Crystal record: Mg3Sc2SiO8 (Cm)

The starting structure is that of InGaZnO4 (R3m), with Ga replaced by equal parts of Mg and Si and Zn replaced by Mg and In replaced by Sc in one ordered arrangement.

How was it computed?
We optimised the atoms and lattice with plane-wave HSE06 in VASP, keeping the symmetry. For comparison we relaxed it with r2SCAN (VASP) and the machine-learned potential MACE-MPA-0+D3(BJ).

Computing times, on virtual CPUs of a shared Intel Xeon server
Method | k-points | One run
HSE06 (VASP) | 4×2×4 | 8.2 min on 16 CPUs
r2SCAN (VASP) | 7×4×7 | 5 min on 2 CPUs
TPSS (VASP) | 7×4×7 | 12 min on 1 CPU
SCAN+rVV10 (VASP) | 7×4×7 | 12 min on 1 CPU
RS-DDH (VASP) | 4×3×4 | 12 min on 16 CPUs
HSE06+BSE (VASP) | 7×4×7 | 23 min on 16 CPUs
MACE-MPA-0+D3(BJ) | n/a | under 1 s on 1 CPU
One run is the wall time to compute the 14-atom cell from scratch, at fixed geometry with those k-points, plus any analysis of its bands, orbitals and charges, which differs between methods. One run of RS-DDH (VASP) leaves out the run for its permittivity. Semilocal runs correct the energies, forces and stresses of HSE06 (VASP) for a coarse k-mesh, and a single run's time leaves them out. The time of a method with +BSE in its name includes its semilocal bands and screening, but not the run whose gap it borrows.

The HSE06 k-mesh is coarse, which can put its gap about 0.1 eV off.

What does the calculation predict?
Band gap (eV): HSE06 gives 5.63, r2SCAN gives 4.55
Formation energy (eV/atom): HSE06 gives −3.142, r2SCAN gives −3.278, MACE-MPA-0+D3(BJ) gives −3.187
Volume per atom (Å³): HSE06 gives 10.90, r2SCAN gives 10.91, MACE-MPA-0+D3(BJ) gives 10.98
Bulk modulus (GPa): MACE-MPA-0+D3(BJ) gives 159

In HSE06 the gap is indirect; the valence edge is mainly O p; the conduction edge is mainly O s and Si s. Excitons were added by the Bethe-Salpeter equation (HSE06+BSE, in VASP), on PBEsol bands moved rigidly to the gap of HSE06. In tests, such excitons' binding energies lay up to 35% above those of published calculations. The ions are held still. In a polar crystal their screening weakens the real binding, at times severalfold if it is well under 1 eV. The equation's k-mesh and limited bands can put its refractive index 5% off, or 10% near the absorption edge. HSE06's gap is often 1 to 3 eV too narrow in a wide-gap crystal, and about 1 eV in a thin film, which puts the excitons too low by as much, and an index up to 15% too high. In HSE06+BSE, the lowest direct exciton's binding energy is 0.51 eV, the lowest bright exciton's energy is 5.19 eV and the mean refractive index at 589 nm is 1.91. The binding energy counts from the smallest direct gap, and that exciton is bright.

What is known of its stability?
At 0 K, MACE-MPA-0+D3(BJ) finds no imaginary vibration in a supercell of 28 atoms.

Where are the atoms?
The crystal is monoclinic (Cm). Its primitive cell in extended XYZ format, in Å:
14
Lattice="0 3.2402 0 -0.6208 0 5.6806 8.2915 -1.6201 -0.0177" pbc="T T T"
O 7.294 0 0.899
O 1.013 0 2.076
O 2.984 0 0.53
O 4.497 0 2.471
O 6.967 1.62 3.615
O 0.484 1.62 4.841
O 2.695 1.62 2.937
O 4.419 1.62 5.272
Mg 5.313 0 0.613
Mg 5.01 1.62 3.461
Mg 2.432 1.62 5.093
Si 2.751 0 2.152
Sc -0.571 0 5.661
Sc -0.196 1.62 2.876